Relaxed structures from a DFT study of Sn on Li's site in LiNbO3 (R3c)

They can include metastable forms and reference structures, such as a clean host or a free molecule. Learned potentials proposed many of the starting structures, and made any amorphous part.

A periodic cell (Li15Nb16O48Sn, charge +3), relaxed in r2SCAN:
80
Lattice="-5.1376 -8.8986 0 -10.2753 0 0 -5.1376 -2.9662 -9.2559" pbc="T T T"
Li -12.792 -7.374 -9.238
Li -7.766 -7.387 -9.235
Li -10.264 -3.027 -9.24
Sn -5.135 -2.967 -9.233
Nb -17.81 -10.326 -8.56
Nb -12.967 -10.26 -8.56
Nb -15.452 -6.101 -8.555
Nb -10.272 -5.928 -8.513
O -9.366 -10.629 -7.769
O -14.787 -4.369 -7.768
O -6.662 -2.802 -7.766
O -12.154 -8.829 -7.659
O -9.268 -7.297 -7.664
O -11.964 -6.127 -7.669
O -6.83 -6.111 -7.666
O -9.595 -4.376 -7.663
O -11.839 -2.851 -7.661
O -14.548 -10.537 -7.636
O -17.258 -8.823 -7.633
O -14.429 -7.336 -7.633
Li -10.249 -8.913 -6.993
Li -12.861 -4.46 -6.994
Li -7.706 -4.424 -6.992
Li -15.411 -8.9 -6.796
Nb -12.828 -7.397 -6.198
Nb -7.725 -7.41 -6.198
Nb -10.272 -2.982 -6.199
Nb -5.138 -2.962 -6.137
O -10.974 -10.313 -5.36
O -8.709 -8.793 -5.369
O -13.54 -5.857 -5.365
O -6.124 -4.345 -5.354
O -13.722 -3.132 -5.354
O -8.582 -3.142 -5.361
O -16.087 -10.334 -5.347
O -13.834 -8.764 -5.349
O -16.32 -7.595 -5.342
O -11.152 -7.578 -5.323
O -8.406 -5.86 -5.33
O -11.267 -4.354 -5.332
Li -10.272 -5.93 -4.66
Li -17.957 -10.356 -4.644
Li -12.871 -10.369 -4.647
Li -15.403 -5.962 -4.642
Nb -15.407 -8.895 -3.911
Nb -10.297 -8.861 -3.935
Nb -7.723 -4.485 -3.938
Nb -12.799 -4.442 -3.939
O -4.243 -4.621 -3.051
O -7.009 -2.91 -3.053
O -4.155 -1.367 -3.051
O -11.933 -9.076 -3.032
O -6.809 -9.094 -3.035
O -14.741 -7.353 -3.027
O -9.573 -7.351 -3.022
O -11.855 -5.826 -3.019
O -6.726 -5.792 -3.023
O -9.396 -4.616 -3.021
O -12.169 -2.923 -3.028
O -9.273 -1.352 -3.028
Li -12.877 -7.456 -2.321
Li -7.649 -7.429 -2.323
Li -5.134 -2.964 -2.314
Li -10.293 -2.912 -2.322
Nb -10.274 -5.929 -1.681
Nb -5.067 -5.822 -1.67
Nb -7.652 -1.599 -1.671
Nb -2.696 -1.469 -1.67
O -13.555 -8.846 -0.769
O -6.106 -7.318 -0.77
O -11.161 -1.632 -0.77
O -8.375 -8.839 -0.713
O -11.258 -7.307 -0.732
O -13.746 -6.121 -0.704
O -8.595 -6.095 -0.724
O -10.973 -4.391 -0.729
O -5.821 -4.382 -0.722
O -8.706 -2.831 -0.709
O -3.575 -2.846 -0.727
O -6.026 -1.666 -0.719

A periodic cell (Li15Nb16O48Sn, charge +1), relaxed in r2SCAN:
80
Lattice="-5.1376 -8.8986 0 -10.2753 0 0 -5.1376 -2.9662 -9.2559" pbc="T T T"
Li -12.82 -7.375 -9.218
Li -7.742 -7.418 -9.213
Li -10.243 -3.006 -9.217
Nb -17.842 -10.357 -8.527
Nb -12.925 -10.279 -8.527
Nb -15.452 -6.064 -8.528
Nb -10.271 -5.937 -8.498
O -9.324 -10.613 -7.735
O -14.789 -4.422 -7.728
O -6.703 -2.783 -7.736
O -14.569 -10.541 -7.636
O -17.245 -8.814 -7.626
O -12.153 -8.822 -7.614
O -14.418 -7.358 -7.629
O -9.281 -7.316 -7.643
O -11.966 -6.114 -7.647
O -6.835 -6.126 -7.623
O -9.577 -4.387 -7.643
O -11.833 -2.866 -7.618
Li -10.245 -8.929 -6.971
Li -12.879 -4.47 -6.975
Li -7.693 -4.422 -6.972
Li -15.407 -8.906 -6.828
Nb -12.843 -7.414 -6.196
Nb -7.701 -7.421 -6.196
Nb -10.27 -2.967 -6.199
Nb -5.132 -2.968 -6.23
O -10.943 -10.309 -5.406
O -8.688 -8.814 -5.363
O -13.561 -5.869 -5.36
O -6.144 -4.326 -5.4
O -13.73 -3.166 -5.394
O -8.576 -3.12 -5.355
O -16.082 -10.335 -5.305
O -13.836 -8.768 -5.305
O -16.318 -7.601 -5.293
O -11.156 -7.574 -5.324
O -8.408 -5.873 -5.335
O -11.255 -4.353 -5.33
Li -12.819 -10.368 -4.642
Li -10.267 -5.935 -4.624
Li -5.155 -5.918 -4.639
Li -12.836 -1.51 -4.635
Nb -10.268 -8.879 -3.952
Nb -12.814 -4.467 -3.951
Nb -7.723 -4.46 -3.951
Nb -15.406 -8.902 -3.855
O -11.928 -9.109 -3.093
O -6.701 -5.781 -3.082
O -4.258 -4.595 -3.073
O -12.191 -2.919 -3.083
O -6.971 -2.915 -3.072
O -4.171 -1.403 -3.071
O -6.806 -9.102 -2.976
O -14.739 -7.363 -2.964
O -9.558 -7.373 -3.035
O -11.869 -5.838 -3.032
O -9.387 -4.608 -3.038
O -9.272 -1.362 -2.975
Li -12.834 -7.469 -2.295
Li -7.665 -7.394 -2.294
Li -10.312 -2.952 -2.29
Li -5.132 -2.973 -2.313
Nb -5.103 -5.787 -1.65
Nb -7.591 -1.584 -1.653
Nb -10.268 -5.942 -1.638
Nb -2.711 -1.532 -1.65
O -13.212 -8.828 -0.765
O -6.287 -7.039 -0.751
O -11.316 -1.943 -0.752
O -8.35 -8.864 -0.698
O -11.189 -7.294 -0.686
O -13.772 -6.135 -0.688
O -8.632 -6.052 -0.69
O -10.98 -4.466 -0.684
O -5.851 -4.321 -0.721
O -3.611 -2.915 -0.72
O -8.7 -2.8 -0.694
O -5.951 -1.683 -0.717
Sn -15.408 -8.903 -0.292

A periodic cell (Li15Nb16O48Sn, charge +2, atomic moments summing to 0.9 μB), relaxed in r2SCAN:
80
Lattice="-5.1376 -8.8986 0 -10.2753 0 0 -5.1376 -2.9662 -9.2559" pbc="T T T"
Li -10.269 -3.007 -9.252
Li -7.751 -7.388 -9.233
Sn -5.138 -2.965 -9.219
Nb -17.8 -10.342 -8.583
Nb -12.969 -10.245 -8.563
Nb -15.431 -6.12 -8.617
Nb -10.274 -5.92 -8.517
O -9.386 -10.606 -7.76
O -6.684 -2.796 -7.771
O -12.149 -8.825 -7.657
O -9.278 -7.296 -7.676
O -11.962 -6.114 -7.667
O -6.827 -6.101 -7.655
O -9.587 -4.374 -7.663
O -14.808 -4.34 -7.737
O -11.838 -2.867 -7.655
O -14.555 -10.528 -7.642
O -17.281 -8.839 -7.614
O -14.411 -7.338 -7.644
Li -10.238 -8.916 -7.005
Li -12.885 -4.458 -7.018
Li -7.69 -4.419 -7.015
Li -15.418 -8.891 -6.812
Nb -12.842 -7.391 -6.206
Nb -7.694 -7.379 -6.248
Nb -10.273 -2.981 -6.204
Nb -5.116 -2.969 -6.153
O -10.988 -10.319 -5.367
O -13.834 -8.763 -5.351
O -13.546 -5.846 -5.369
O -8.579 -3.133 -5.372
O -16.087 -10.334 -5.349
O -8.716 -8.748 -5.343
O -16.307 -7.595 -5.349
O -11.166 -7.571 -5.329
O -8.426 -5.86 -5.336
O -11.261 -4.352 -5.327
O -6.115 -4.333 -5.34
O -13.71 -3.115 -5.344
Li -12.871 -10.372 -4.653
Li -17.959 -10.328 -4.657
Li -10.273 -5.935 -4.678
Li -15.403 -5.957 -4.647
Nb -10.277 -8.88 -3.984
Nb -7.716 -4.505 -3.975
Nb -15.412 -8.886 -3.912
Nb -12.794 -4.434 -3.935
O -4.153 -1.385 -3.059
O -11.942 -9.078 -3.032
O -6.816 -9.086 -3.042
O -9.6 -7.384 -2.996
O -14.732 -7.349 -3.03
O -11.867 -5.826 -3.031
O -6.717 -5.806 -3.035
O -9.402 -4.61 -3.029
O -4.242 -4.611 -3.049
O -12.156 -2.921 -3.022
O -7.048 -2.933 -3.009
O -9.285 -1.343 -3.033
Li -12.86 -7.457 -2.312
Li -7.645 -7.423 -2.316
Li -5.148 -2.969 -2.32
Li -10.276 -2.912 -2.319
Nb -10.242 -5.917 -1.734
Nb -5.073 -5.821 -1.671
Nb -7.62 -1.559 -1.709
Nb -2.701 -1.468 -1.673
O -13.571 -8.82 -0.756
O -6.113 -7.321 -0.775
O -11.175 -1.615 -0.772
O -8.386 -8.837 -0.718
O -11.283 -7.284 -0.71
O -13.762 -6.106 -0.699
O -8.576 -6.09 -0.733
O -10.992 -4.39 -0.72
O -5.828 -4.378 -0.724
O -8.723 -2.774 -0.686
O -3.568 -2.848 -0.726
O -6.009 -1.663 -0.719
Li -7.667 -4.38 -0.008

A periodic cell (Li37Nb38O114Sn, charge +3), relaxed in r2SCAN:
190
Lattice="7.7065 10.3818 4.6279 12.8441 -1.4831 -4.6279 -5.1376 11.8649 -4.6279" pbc="T T T"
Sn 7.706 10.381 -9.248
O 8.329 8.975 -7.802
O 6.177 10.545 -7.803
O 8.613 11.624 -7.803
Li 5.137 8.923 -6.983
Li 10.253 8.885 -6.983
Li 7.729 13.334 -6.983
Nb 10.303 5.935 -6.226
Nb 2.559 10.354 -6.227
Nb 7.706 10.38 -6.184
Nb 10.257 14.852 -6.226
O 12.152 3.022 -5.368
O 9.279 4.58 -5.359
O 6.804 5.747 -5.372
O 11.96 5.757 -5.351
O 4.449 7.472 -5.373
O 9.584 7.488 -5.398
O 1.574 9.01 -5.351
O 6.718 9.005 -5.396
O 11.854 9.014 -5.373
O -0.889 10.211 -5.368
O 4.262 10.202 -5.399
O 9.392 10.213 -5.397
O 1.897 11.92 -5.359
O 7.01 11.925 -5.396
O 12.171 11.917 -5.372
O 4.144 13.479 -5.372
O 9.273 13.453 -5.399
O 11.944 14.644 -5.359
O 6.817 14.657 -5.374
O 9.585 16.377 -5.351
O 11.857 17.91 -5.367
Li 10.279 3.013 -4.647
Li 2.563 7.407 -4.62
Li 7.706 7.407 -4.628
Li 12.854 7.414 -4.62
Li 0.039 11.837 -4.647
Li 5.131 11.868 -4.628
Li 10.281 11.867 -4.628
Li 7.702 16.323 -4.62
Li 12.8 16.293 -4.647
Nb 10.14 0.121 -3.979
Nb -2.394 13.403 -3.978
Nb 15.373 17.617 -3.979
Nb 12.854 4.447 -3.914
Nb 7.727 4.454 -3.936
Nb -0.008 8.889 -3.914
Nb 5.119 8.898 -3.928
Nb 10.282 8.882 -3.928
Nb 2.562 13.325 -3.937
Nb 7.715 13.362 -3.928
Nb 12.828 13.363 -3.937
Nb 10.271 17.806 -3.914
O 5.815 1.539 -3.059
O 10.968 1.551 -3.066
O 3.543 3.077 -3.057
O 8.697 3.082 -3.063
O 13.857 3.071 -3.064
O 6.017 4.265 -3.056
O 11.169 4.268 -3.057
O 3.245 5.985 -3.059
O 8.389 5.987 -3.059
O 6.131 7.544 -3.071
O 11.276 7.53 -3.057
O -1.701 8.71 -3.064
O 3.452 8.716 -3.056
O 8.597 8.717 -3.073
O 13.743 8.717 -3.059
O 0.68 10.439 -3.057
O 5.819 10.441 -3.073
O 10.951 10.436 -3.071
O 16.114 10.428 -3.057
O -1.571 11.971 -3.065
O 3.559 11.986 -3.06
O 8.702 11.985 -3.074
O 13.847 11.977 -3.056
O 0.89 13.173 -3.063
O 6.036 13.164 -3.071
O 11.17 13.17 -3.059
O 16.308 13.165 -3.06
O 3.254 14.901 -3.056
O 8.391 14.898 -3.057
O 13.531 14.888 -3.062
O 0.994 16.439 -3.06
O 6.129 16.442 -3.06
O 11.269 16.437 -3.057
O 3.461 17.639 -3.057
O 13.722 17.62 -3.065
O 10.962 19.363 -3.064
O 8.576 -0.141 -3.029
O 13.532 5.984 -3.049
O 0.985 7.535 -3.049
O -1.841 14.889 -3.029
O 16.384 16.396 -3.029
O 8.601 17.626 -3.049
Li 7.676 1.507 -2.281
Li 10.279 5.94 -2.329
Li 15.38 5.911 -2.326
Li -0.002 5.97 -2.326
Li 5.139 5.957 -2.321
Li 2.574 10.374 -2.329
Li 7.706 10.381 -2.332
Li 12.821 10.37 -2.32
Li 0.036 14.843 -2.281
Li 5.159 14.815 -2.321
Li 10.266 14.829 -2.33
Li 15.406 14.792 -2.281
Li 7.74 19.262 -2.326
Nb 5.164 3.014 -1.661
Nb 0.066 3.077 -1.704
Nb 17.851 7.416 -1.703
Nb 15.357 11.862 -1.662
Nb 2.598 16.265 -1.662
Nb 5.202 20.648 -1.704
Nb 10.286 2.96 -1.619
Nb 2.564 7.412 -1.608
Nb 7.701 7.42 -1.621
Nb 12.849 7.412 -1.608
Nb -0.009 11.856 -1.618
Nb 5.146 11.864 -1.622
Nb 10.272 11.856 -1.622
Nb 7.706 16.318 -1.608
Nb 12.843 16.324 -1.618
O 1.846 0.044 -0.798
O 4.132 1.576 -0.768
O 6.698 6.058 -0.752
O 7.017 8.961 -0.756
O 9.282 10.494 -0.757
O 19.589 10.473 -0.8
O 6.822 11.689 -0.757
O 11.955 11.67 -0.752
O 17.119 11.688 -0.769
O 4.467 13.416 -0.752
O 1.868 17.878 -0.768
O 1.686 20.625 -0.8
O 1.663 2.779 -0.733
O 6.799 2.783 -0.749
O 4.437 4.492 -0.737
O 9.581 4.513 -0.74
O 1.559 6.046 -0.749
O 11.852 6.053 -0.743
O 4.239 7.231 -0.739
O 9.38 7.239 -0.75
O 14.535 7.225 -0.749
O 17.312 8.948 -0.733
O 1.885 8.954 -0.743
O 12.168 8.954 -0.738
O 4.148 10.503 -0.749
O 14.442 10.494 -0.737
O 1.688 11.692 -0.74
O 9.591 13.402 -0.749
O 14.74 13.394 -0.748
O 11.851 14.938 -0.74
O 1.58 14.966 -0.749
O 6.712 14.959 -0.739
O 9.382 16.137 -0.744
O 4.241 16.158 -0.738
O 7.026 17.873 -0.749
O 4.145 19.416 -0.732
Li 5.144 8.901 -0.054
Li 10.27 8.902 -0.054
Li 7.705 13.341 -0.054
Li 2.556 4.489 0.004
Li 7.679 4.454 -0.025
Li 15.383 8.867 0.004
Li 12.852 13.321 -0.025
Li 2.587 13.368 -0.025
Li 5.178 17.787 0.004
Nb 5.134 5.932 0.699
Nb 10.25 5.886 0.659
Nb 2.54 10.424 0.659
Nb 7.706 10.381 0.68
Nb 12.844 10.378 0.699
Nb 5.139 14.831 0.698
Nb 10.326 14.832 0.659
O 3.455 5.743 1.58
O 5.815 7.473 1.575
O 10.973 7.467 1.56
O 3.55 9.009 1.56
O 8.696 9.023 1.567
O 13.849 9.02 1.579
O 6.035 10.204 1.567
O 11.17 10.198 1.576
O 8.388 11.917 1.566
O 6.133 13.473 1.575
O 8.596 14.667 1.56
O 5.813 16.381 1.579
Li 7.682 7.439 2.265
Li 10.267 11.831 2.265
Li 5.17 11.872 2.265

A periodic cell (Li37Nb38O114Sn, charge +1), relaxed in r2SCAN:
190
Lattice="7.7065 10.3818 4.6279 12.8441 -1.4831 -4.6279 -5.1376 11.8649 -4.6279" pbc="T T T"
O 8.324 8.931 -7.736
O 6.138 10.57 -7.737
O 8.651 11.644 -7.737
Li 5.137 8.919 -6.962
Li 10.253 8.889 -6.963
Li 7.722 13.337 -6.962
Nb 10.29 5.937 -6.219
Nb 2.563 10.364 -6.219
Nb 7.704 10.382 -6.233
Nb 10.261 14.843 -6.219
O 12.16 3.132 -5.38
O 6.81 5.767 -5.354
O 9.577 7.487 -5.379
O 6.707 9.023 -5.388
O -0.802 10.151 -5.379
O 4.261 10.209 -5.379
O 9.38 10.199 -5.388
O 7.026 11.925 -5.388
O 12.149 11.915 -5.354
O 4.155 13.464 -5.354
O 9.275 13.452 -5.379
O 11.756 17.865 -5.38
O 9.286 4.578 -5.343
O 11.958 5.796 -5.344
O 4.444 7.464 -5.341
O 1.604 8.993 -5.343
O 11.862 9.017 -5.34
O 1.887 11.915 -5.343
O 6.807 14.665 -5.341
O 11.941 14.654 -5.343
O 9.551 16.36 -5.344
Li 10.284 3.005 -4.622
Li 2.57 7.403 -4.602
Li 7.7 7.426 -4.614
Li 12.852 7.425 -4.602
Li 0.026 11.839 -4.62
Li 5.146 11.864 -4.613
Li 10.266 11.858 -4.613
Li 7.691 16.319 -4.603
Li 12.805 16.306 -4.62
Nb 10.183 0.096 -3.915
Nb 7.72 4.464 -3.916
Nb 12.841 4.462 -3.903
Nb 0.009 8.892 -3.902
Nb 5.131 8.908 -3.917
Nb 10.266 8.89 -3.917
Nb 2.571 13.327 -3.916
Nb 7.713 13.347 -3.917
Nb -2.443 13.376 -3.916
Nb 12.821 13.355 -3.916
Nb 15.372 17.672 -3.915
Nb 10.261 17.79 -3.903
O 5.818 1.554 -3.05
O 6.023 4.296 -3.055
O 13.815 11.969 -3.055
O 3.274 14.881 -3.055
O 1.001 16.429 -3.051
O 8.542 -0.15 -3.034
O 10.954 1.574 -3.019
O 3.544 3.081 -3.025
O 8.689 3.1 -3.029
O 13.836 3.085 -3.048
O 11.167 4.286 -3.026
O 3.259 5.99 -3.048
O 8.394 6.001 -3.041
O 13.528 6.012 -3.045
O 1.008 7.523 -3.046
O 11.255 7.537 -3.043
O 6.136 7.552 -3.048
O -1.682 8.721 -3.048
O 3.464 8.729 -3.043
O 8.589 8.729 -3.045
O 13.73 8.729 -3.049
O 0.693 10.431 -3.026
O 5.829 10.441 -3.045
O 10.939 10.439 -3.048
O 16.107 10.429 -3.027
O -1.548 11.971 -3.019
O 3.566 11.974 -3.042
O 8.692 11.977 -3.045
O 0.905 13.169 -3.029
O 6.036 13.156 -3.048
O 11.151 13.171 -3.042
O 16.292 13.163 -3.05
O -1.837 14.922 -3.034
O 8.393 14.88 -3.043
O 13.517 14.876 -3.028
O 6.123 16.428 -3.049
O 11.252 16.43 -3.026
O 16.407 16.374 -3.035
O 3.461 17.635 -3.027
O 8.576 17.611 -3.046
O 13.707 17.599 -3.019
O 10.958 19.341 -3.047
Li 7.687 1.5 -2.283
Li 10.271 5.945 -2.3
Li 15.357 5.903 -2.305
Li -0.001 5.994 -2.304
Li 5.141 5.959 -2.306
Li 2.578 10.378 -2.301
Li 7.704 10.382 -2.288
Li 12.816 10.374 -2.306
Li 0.02 14.837 -2.283
Li 5.156 14.813 -2.306
Li 10.264 14.824 -2.301
Li 15.405 14.809 -2.283
Li 7.757 19.25 -2.305
Nb 0.028 3.116 -1.674
Nb 17.834 7.366 -1.674
Nb 5.251 20.663 -1.673
Nb 5.18 3.002 -1.623
Nb 10.277 2.968 -1.59
Nb 2.567 7.424 -1.595
Nb 7.705 7.423 -1.595
Nb 12.835 7.411 -1.596
Nb -0.003 11.86 -1.589
Nb 5.142 11.86 -1.595
Nb 10.266 11.862 -1.595
Nb 15.357 11.884 -1.623
Nb 2.576 16.258 -1.623
Nb 7.712 16.31 -1.596
Nb 12.838 16.316 -1.588
O 2.209 0.066 -0.765
O 19.387 10.781 -0.765
O 1.516 20.301 -0.765
O 4.226 1.657 -0.678
O 1.628 2.763 -0.709
O 6.842 2.799 -0.74
O 4.444 4.525 -0.746
O 9.574 4.525 -0.72
O 11.841 6.046 -0.738
O 1.586 6.063 -0.716
O 6.716 6.054 -0.736
O 4.25 7.237 -0.747
O 14.505 7.244 -0.716
O 9.381 7.251 -0.719
O 17.342 8.93 -0.709
O 1.88 8.968 -0.739
O 7.027 8.962 -0.708
O 12.156 8.964 -0.746
O 4.154 10.495 -0.719
O 9.273 10.506 -0.708
O 14.407 10.487 -0.746
O 1.697 11.693 -0.721
O 6.813 11.68 -0.708
O 11.947 11.692 -0.736
O 17 11.732 -0.679
O 4.45 13.402 -0.735
O 9.578 13.4 -0.718
O 14.704 13.427 -0.74
O 1.567 14.922 -0.74
O 6.707 14.947 -0.747
O 11.842 14.929 -0.72
O 4.262 16.135 -0.746
O 9.392 16.134 -0.738
O 1.888 17.759 -0.679
O 7.022 17.842 -0.717
O 4.142 19.456 -0.71
Li 2.559 4.462 0.017
Li 7.695 4.454 0.01
Li 5.139 8.882 -0.019
Li 10.286 8.911 -0.019
Li 15.405 8.887 0.017
Li 12.843 13.339 0.011
Li 2.574 13.354 0.011
Li 7.687 13.356 -0.02
Li 5.15 17.799 0.017
Nb 5.12 5.912 0.697
Nb 10.255 5.895 0.694
Nb 2.542 10.416 0.694
Nb 7.703 10.382 0.736
Nb 12.866 10.379 0.696
Nb 10.314 14.834 0.695
Nb 5.125 14.853 0.697
O 5.789 7.474 1.537
O 11.18 10.177 1.537
O 6.144 13.495 1.537
O 3.448 5.754 1.589
O 11.008 7.453 1.562
O 3.515 8.985 1.56
O 8.707 9.035 1.63
O 13.84 9.011 1.59
O 6.035 10.187 1.63
O 8.37 11.925 1.63
O 8.587 14.709 1.56
O 5.825 16.382 1.59
Li 7.662 7.421 2.312
Li 10.291 11.824 2.311
Li 5.16 11.901 2.312
Sn 7.705 10.382 4.332

A periodic cell (Li37Nb38O114Sn, charge +2, atomic moments summing to 0.9 μB), relaxed in r2SCAN:
190
Lattice="7.7065 10.3818 4.6279 12.8441 -1.4831 -4.6279 -5.1376 11.8649 -4.6279" pbc="T T T"
Sn 7.707 10.371 -9.227
O 8.316 9.008 -7.756
O 6.163 10.545 -7.794
O 8.615 11.644 -7.79
Li 5.154 8.911 -6.995
Li 10.242 8.879 -6.995
Li 7.73 13.322 -6.985
Nb 10.306 5.924 -6.227
Nb 2.562 10.341 -6.228
Nb 7.722 10.354 -6.165
Nb 10.267 14.843 -6.226
O 12.159 3.019 -5.376
O 6.825 5.733 -5.365
O 11.97 5.747 -5.355
O 4.443 7.476 -5.353
O 9.593 7.474 -5.39
O 1.584 8.991 -5.353
O 6.725 8.996 -5.368
O 11.863 9.003 -5.369
O -0.861 10.193 -5.365
O 4.262 10.196 -5.393
O 9.408 10.211 -5.374
O 1.891 11.902 -5.367
O 7.012 11.923 -5.405
O 12.167 11.903 -5.377
O 9.282 13.45 -5.395
O 4.142 13.457 -5.375
O 11.947 14.645 -5.355
O 6.815 14.651 -5.369
O 9.585 16.372 -5.356
O 11.856 17.901 -5.371
O 9.296 4.564 -5.35
Li 10.298 3.001 -4.65
Li 2.567 7.397 -4.618
Li 7.717 7.389 -4.619
Li 12.858 7.403 -4.621
Li 0.04 11.831 -4.646
Li 5.139 11.856 -4.635
Li 10.293 11.867 -4.621
Li 7.707 16.306 -4.621
Li 12.816 16.301 -4.626
Nb 10.142 0.113 -3.978
Nb -2.403 13.397 -3.976
Nb 15.423 17.591 -4.013
Nb 7.733 4.445 -3.935
Nb 12.856 4.436 -3.92
Nb 0 8.879 -3.915
Nb 5.119 8.885 -3.922
Nb 10.293 8.874 -3.923
Nb 2.57 13.311 -3.938
Nb 7.717 13.346 -3.933
Nb 12.858 13.356 -3.945
Nb 10.272 17.792 -3.913
O 5.825 1.534 -3.058
O 10.971 1.543 -3.072
O 3.561 3.071 -3.065
O 8.698 3.068 -3.061
O 13.859 3.067 -3.062
O 6.028 4.259 -3.057
O 11.171 4.255 -3.058
O 3.257 5.985 -3.056
O 8.398 5.982 -3.057
O 6.135 7.534 -3.059
O 11.281 7.515 -3.054
O -1.687 8.702 -3.056
O 8.609 8.705 -3.066
O 13.746 8.711 -3.06
O 0.689 10.425 -3.052
O 5.823 10.432 -3.07
O 10.968 10.419 -3.061
O 16.124 10.416 -3.055
O -1.574 11.963 -3.066
O 3.562 11.967 -3.058
O 8.708 11.973 -3.075
O 13.854 11.961 -3.054
O 11.183 13.149 -3.069
O 0.888 13.152 -3.069
O 6.037 13.155 -3.071
O 16.314 13.158 -3.062
O 3.258 14.865 -3.055
O 8.404 14.877 -3.059
O 0.993 16.417 -3.071
O 6.143 16.409 -3.067
O 11.267 16.428 -3.058
O 3.456 17.603 -3.052
O 10.965 19.352 -3.067
O 8.572 -0.152 -3.038
O 13.532 5.973 -3.045
O 0.998 7.524 -3.049
O 3.453 8.715 -3.045
O -1.836 14.891 -3.035
O 13.54 14.87 -3.05
O 16.41 16.368 -3.027
O 8.599 17.616 -3.05
O 13.722 17.61 -3.039
Li 7.682 1.492 -2.28
Li 5.148 5.942 -2.321
Li 10.282 5.923 -2.327
Li 15.386 5.906 -2.322
Li 0.013 5.953 -2.329
Li 2.574 10.368 -2.325
Li 7.714 10.37 -2.329
Li 12.837 10.356 -2.323
Li 0.043 14.827 -2.282
Li 5.155 14.805 -2.326
Li 10.293 14.816 -2.333
Li 15.415 14.794 -2.287
Li 7.732 19.249 -2.321
Nb 5.167 2.997 -1.664
Nb 0.084 3.076 -1.717
Nb 17.858 7.405 -1.704
Nb 15.367 11.859 -1.662
Nb 2.6 16.275 -1.673
Nb 5.228 20.674 -1.705
Nb 10.284 2.948 -1.62
Nb 2.571 7.406 -1.607
Nb 7.709 7.411 -1.616
Nb 12.856 7.401 -1.613
Nb -0.007 11.848 -1.621
Nb 5.151 11.854 -1.623
Nb 10.286 11.855 -1.629
Nb 7.709 16.302 -1.614
Nb 12.883 16.368 -1.646
O 1.833 0.069 -0.79
O 4.137 1.569 -0.769
O 6.708 6.045 -0.75
O 7.026 8.954 -0.758
O 9.289 10.493 -0.757
O 19.599 10.468 -0.799
O 6.826 11.683 -0.758
O 17.121 11.685 -0.776
O 4.467 13.402 -0.753
O 9.603 13.395 -0.755
O 1.564 14.941 -0.751
O 1.849 17.846 -0.764
O 1.678 20.62 -0.792
O 1.676 2.79 -0.736
O 6.803 2.771 -0.747
O 4.448 4.488 -0.743
O 9.568 4.485 -0.747
O 1.569 6.04 -0.744
O 11.859 6.046 -0.732
O 4.248 7.223 -0.738
O 9.388 7.22 -0.743
O 14.538 7.22 -0.75
O 1.886 8.946 -0.742
O 12.171 8.943 -0.735
O 17.31 8.942 -0.741
O 4.151 10.493 -0.746
O 14.449 10.486 -0.743
O 1.689 11.688 -0.739
O 11.964 11.668 -0.749
O 14.747 13.385 -0.749
O 6.717 14.943 -0.743
O 11.858 14.953 -0.749
O 4.243 16.142 -0.737
O 9.386 16.13 -0.747
O 7.03 17.848 -0.739
O 4.13 19.453 -0.68
Li 7.724 13.334 -0.053
Li 2.584 13.365 -0.061
Li 7.687 4.436 -0.018
Li 2.57 4.48 0.005
Li 5.152 8.891 -0.047
Li 10.28 8.894 -0.044
Li 15.394 8.854 0
Li 12.851 13.34 -0.041
Li 5.174 17.789 -0.003
Nb 10.363 14.837 0.634
Nb 5.139 5.92 0.697
Nb 10.268 5.865 0.654
Nb 2.548 10.416 0.66
Nb 7.716 10.372 0.676
Nb 12.854 10.371 0.689
Nb 5.145 14.828 0.694
O 8.619 14.654 1.549
O 3.461 5.742 1.578
O 10.938 7.413 1.616
O 5.823 7.462 1.575
O 3.55 8.998 1.559
O 8.704 9.02 1.568
O 13.845 9.006 1.576
O 6.04 10.192 1.56
O 11.176 10.189 1.572
O 8.394 11.914 1.56
O 6.141 13.468 1.572
O 5.831 16.365 1.582
Li 7.711 7.426 2.271
Li 10.274 11.828 2.26
Li 5.19 11.863 2.269
